BaAl2AuZn (I4mm)

This crystal was modelled from BaMg2AuZn (I4mm) by replacing Mg by Al.

How was it computed?
r2SCAN: meta-GGA DFT (our DFT code), gave the structure
PBEsol: plane-wave DFT (our DFT code), relaxed for itself

Computing times, on virtual CPUs of a shared AMD EPYC server
Method | k-points | One run
r2SCAN (our DFT code) | 8×8×8 | 47 s on 1 CPU
PBEsol (our DFT code) | 8×8×8 | 32 s on 1 CPU
MS-B86bl (VASP) | 8×8×8 | not given
r2SCAN+rVV10 (VASP) | 8×8×8 | not given
HSE06 (our DFT code) | 7×7×7 | 49 s on 4 CPUs
HISS (our DFT code) | 7×7×7 | 60 s on 4 CPUs
One run is the wall time to compute the 5-atom cell from scratch, at fixed geometry with those k-points, plus any analysis of its bands, orbitals and charges, which differs between methods.

The plasma energy is the unscreened one, from the bands' slopes on the Fermi surface, which was sampled on a fine grid of its own, and not on the k-mesh. It is not the plasmon's energy, which is shifted by transitions between bands. Among metals that have been measured, Drude fits to optical data mostly come within 10% of such values for simple and noble metals. They are up to about 40% lower for transition metals and their compounds, and lower still for strongly correlated ones. The mean over directions is a root mean square. Spin-orbit coupling can matter with Au: in tests on metals with 5d elements, it lowered the plasma energy by 5% typically and 17% at most. The resistivity is only the part that phonons cause in a perfect, ordered crystal, by the Boltzmann equation with harmonic phonons and no thermal expansion. In tests, half of 74 compounds measured 1.1 to 2 times r2SCAN's value, or 1.2 to 2.1 times PBEsol's, in part from their defects. A quarter measured more, carbides often several times as much, and a few about a third less than was computed. Spin-orbit coupling is left out, and can matter with Au: in tests with Ta, W, Re, Ir and Pt, leaving it out put the resistivity 4 to 36% low. The mean over directions is the inverse of the mean conductivity, and is near a polycrystal's value.

What does the calculation predict?
Property | r2SCAN | PBEsol
Formation energy (eV/atom) | −0.471 | −0.438
Volume per atom (Å³) | 22.63 | 21.92
Resistivity from phonons at 300 K (mean over directions), in μΩ cm | 42.0 | 26.0
Drude plasma energy (mean over directions), in eV | 5.03 | 4.90

It has no band gap in r2SCAN. It has none in HSE06 or HISS either. Local-orbital PBEsol in the program CP2K has no result, as it failed a test of convergence.

What is known of its stability?
At 0 K, r2SCAN finds no imaginary vibration in a supercell of 135 atoms.

Where are the atoms?
data_BaAl2AuZn
_symmetry_space_group_name_H-M 'I4mm'
_symmetry_Int_Tables_number 107
_cell_length_a 4.413
_cell_length_b 4.413
_cell_length_c 11.621
_cell_angle_alpha 90
_cell_angle_beta 90
_cell_angle_gamma 90
loop_
_atom_site_label
_atom_site_fract_x
_atom_site_fract_y
_atom_site_fract_z
Al1 0 0.5 0.2505
Zn1 0 0 0.6238
Ba1 0 0 0.0022
Au1 0 0 0.3719